Relaxed structures: La2CuGa4Al3

In La2CuGa4Al3, one Ga atom in 12 (site 2 of 3) was replaced by Si or Sn. All runs used one cell of 30 atoms, in which the atoms and the lattice relaxed.

La2CuGa4Al3 (started in C222), relaxed in HISS:
{"group": "P-4m2", "cell": {"a": 4.326, "c": 10.631}, "sites": [["Al", "1b", 0.5, 0.5, 0], ["Al", "2g", 0, 0.5, 0.6359], ["Cu", "1a", 0, 0, 0], ["Ga", "1c", 0.5, 0.5, 0.5], ["Ga", "1d", 0, 0, 0.5], ["Ga", "2g", 0, 0.5, 0.87], ["La", "2g", 0, 0.5, 0.2485]]}

Si substituting for Ga (site 2 of 3) in La2CuGa4Al3 (C222), 1 in 12, relaxed in r2SCAN:
{"group": "C222", "cell": {"a": 6.174, "b": 18.439, "c": 10.469}, "sites": [["Al", "2b", 0, 0.5, 0], ["Al", "4g", 0, 0.163, 0], ["Al", "4k", 0.25, 0.25, 0.6386], ["Al", "8l", 0.2467, 0.0839, 0.3708], ["Cu", "2a", 0, 0, 0], ["Cu", "4g", 0, 0.3366, 0], ["Ga", "2c", 0, 0.5, 0.5], ["Ga", "4h", 0, 0.1698, 0.5], ["Ga", "4h", 0, 0.3315, 0.5], ["Ga", "4k", 0.25, 0.25, 0.8768], ["Ga", "8l", 0.2499, 0.082, 0.1315], ["La", "4k", 0.25, 0.25, 0.2446], ["La", "8l", 0.2484, 0.4168, 0.7489], ["Si", "2d", 0, 0, 0.5]]}

Si substituting for Ga (site 2 of 3) in La2CuGa4Al3 (C222), 1 in 12, relaxed in PBEsol:
{"group": "C222", "cell": {"a": 6.104, "b": 18.243, "c": 10.432}, "sites": [["Al", "2b", 0, 0.5, 0], ["Al", "4g", 0, 0.1624, 0], ["Al", "4k", 0.25, 0.25, 0.6413], ["Al", "8l", 0.2471, 0.0841, 0.3693], ["Cu", "2a", 0, 0, 0], ["Cu", "4g", 0, 0.3369, 0], ["Ga", "2c", 0, 0.5, 0.5], ["Ga", "4h", 0, 0.1701, 0.5], ["Ga", "4h", 0, 0.331, 0.5], ["Ga", "4k", 0.25, 0.25, 0.8782], ["Ga", "8l", 0.2497, 0.4182, 0.1317], ["La", "4k", 0.25, 0.25, 0.2445], ["La", "8l", 0.2489, 0.417, 0.7483], ["Si", "2d", 0, 0, 0.5]]}

Si substituting for Ga (site 2 of 3) in La2CuGa4Al3 (C222), 1 in 12, relaxed in r2SCAN+SOC:
{"group": "C222", "cell": {"a": 6.18, "b": 18.412, "c": 10.472}, "sites": [["Al", "2b", 0, 0.5, 0], ["Al", "4g", 0, 0.1631, 0], ["Al", "4k", 0.25, 0.25, 0.6384], ["Al", "8l", 0.2468, 0.0838, 0.3705], ["Cu", "2a", 0, 0, 0], ["Cu", "4g", 0, 0.3365, 0], ["Ga", "2c", 0, 0.5, 0.5], ["Ga", "4h", 0, 0.1697, 0.5], ["Ga", "4h", 0, 0.3317, 0.5], ["Ga", "4k", 0.25, 0.25, 0.8765], ["Ga", "8l", 0.2499, 0.082, 0.1314], ["La", "4k", 0.25, 0.25, 0.2446], ["La", "8l", 0.2483, 0.4168, 0.7493], ["Si", "2d", 0, 0, 0.5]]}

Si substituting for Ga (site 2 of 3) in La2CuGa4Al3 (C222), 1 in 12, relaxed in HSE06:
{"group": "C222", "cell": {"a": 6.175, "b": 18.417, "c": 10.552}, "sites": [["Al", "2b", 0, 0.5, 0], ["Al", "4g", 0, 0.1631, 0], ["Al", "4k", 0.25, 0.25, 0.6397], ["Al", "8l", 0.246, 0.0836, 0.3696], ["Cu", "2a", 0, 0, 0], ["Cu", "4g", 0, 0.3364, 0], ["Ga", "2c", 0, 0.5, 0.5], ["Ga", "4h", 0, 0.1697, 0.5], ["Ga", "4h", 0, 0.3318, 0.5], ["Ga", "4k", 0.25, 0.25, 0.8757], ["Ga", "8l", 0.2497, 0.082, 0.1327], ["La", "4k", 0.25, 0.25, 0.2457], ["La", "8l", 0.2482, 0.4168, 0.7485], ["Si", "2d", 0, 0, 0.5]]}

Sn substituting for Ga (site 2 of 3) in La2CuGa4Al3 (C222), 1 in 12, relaxed in r2SCAN:
{"group": "C222", "cell": {"a": 6.226, "b": 18.513, "c": 10.545}, "sites": [["Al", "2b", 0, 0.5, 0], ["Al", "4g", 0, 0.167, 0], ["Al", "4k", 0.25, 0.25, 0.6368], ["Al", "8l", 0.2383, 0.412, 0.3627], ["Cu", "2a", 0, 0, 0], ["Cu", "4g", 0, 0.3332, 0], ["Ga", "2c", 0, 0.5, 0.5], ["Ga", "4h", 0, 0.1691, 0.5], ["Ga", "4h", 0, 0.3302, 0.5], ["Ga", "4k", 0.25, 0.25, 0.8733], ["Ga", "8l", 0.2494, 0.0832, 0.1263], ["La", "4k", 0.25, 0.25, 0.2446], ["La", "8l", 0.2495, 0.0837, 0.7558], ["Sn", "2d", 0, 0, 0.5]]}

Sn substituting for Ga (site 2 of 3) in La2CuGa4Al3 (C222), 1 in 12, relaxed in PBEsol:
{"group": "C222", "cell": {"a": 6.144, "b": 18.334, "c": 10.517}, "sites": [["Al", "2b", 0, 0.5, 0], ["Al", "4g", 0, 0.1668, 0], ["Al", "4k", 0.25, 0.25, 0.639], ["Al", "8l", 0.2379, 0.412, 0.3607], ["Cu", "2a", 0, 0, 0], ["Cu", "4g", 0, 0.3334, 0], ["Ga", "2c", 0, 0.5, 0.5], ["Ga", "4h", 0, 0.1689, 0.5], ["Ga", "4h", 0, 0.3301, 0.5], ["Ga", "4k", 0.25, 0.25, 0.8739], ["Ga", "8l", 0.2493, 0.0831, 0.126], ["La", "4k", 0.25, 0.25, 0.2449], ["La", "8l", 0.249, 0.0835, 0.755], ["Sn", "2d", 0, 0, 0.5]]}

Sn substituting for Ga (site 2 of 3) in La2CuGa4Al3 (C222), 1 in 12, relaxed in r2SCAN+SOC:
{"group": "C222", "cell": {"a": 6.228, "b": 18.501, "c": 10.545}, "sites": [["Al", "2b", 0, 0.5, 0], ["Al", "4g", 0, 0.167, 0], ["Al", "4k", 0.25, 0.25, 0.6368], ["Al", "8l", 0.2384, 0.4121, 0.3627], ["Cu", "2a", 0, 0, 0], ["Cu", "4g", 0, 0.3333, 0], ["Ga", "2c", 0, 0.5, 0.5], ["Ga", "4h", 0, 0.1691, 0.5], ["Ga", "4h", 0, 0.3302, 0.5], ["Ga", "4k", 0.25, 0.25, 0.8733], ["Ga", "8l", 0.2494, 0.0832, 0.1264], ["La", "4k", 0.25, 0.25, 0.2446], ["La", "8l", 0.2496, 0.0837, 0.7557], ["Sn", "2d", 0, 0, 0.5]]}

Sn substituting for Ga (site 2 of 3) in La2CuGa4Al3 (C222), 1 in 12, relaxed in HISS:
{"group": "C222", "cell": {"a": 6.2, "b": 18.462, "c": 10.602}, "sites": [["Al", "2b", 0, 0.5, 0], ["Al", "4g", 0, 0.1666, 0], ["Al", "4k", 0.25, 0.25, 0.638], ["Al", "8l", 0.2392, 0.4122, 0.3625], ["Cu", "2a", 0, 0, 0], ["Cu", "4g", 0, 0.3336, 0], ["Ga", "2c", 0, 0.5, 0.5], ["Ga", "4h", 0, 0.1694, 0.5], ["Ga", "4h", 0, 0.3303, 0.5], ["Ga", "4k", 0.25, 0.25, 0.8722], ["Ga", "8l", 0.2494, 0.0831, 0.1284], ["La", "4k", 0.25, 0.25, 0.2459], ["La", "8l", 0.2497, 0.0836, 0.754], ["Sn", "2d", 0, 0, 0.5]]}

Sn substituting for Ga (site 2 of 3) in La2CuGa4Al3 (C222), 1 in 12, relaxed in HSE06:
{"group": "C222", "cell": {"a": 6.213, "b": 18.511, "c": 10.638}, "sites": [["Al", "2b", 0, 0.5, 0], ["Al", "4g", 0, 0.1667, 0], ["Al", "4k", 0.25, 0.25, 0.6383], ["Al", "8l", 0.239, 0.4122, 0.3619], ["Cu", "2a", 0, 0, 0], ["Cu", "4g", 0, 0.3335, 0], ["Ga", "2c", 0, 0.5, 0.5], ["Ga", "4h", 0, 0.1692, 0.5], ["Ga", "4h", 0, 0.3303, 0.5], ["Ga", "4k", 0.25, 0.25, 0.8725], ["Ga", "8l", 0.2493, 0.0831, 0.1279], ["La", "4k", 0.25, 0.25, 0.2458], ["La", "8l", 0.2497, 0.0836, 0.7541], ["Sn", "2d", 0, 0, 0.5]]}
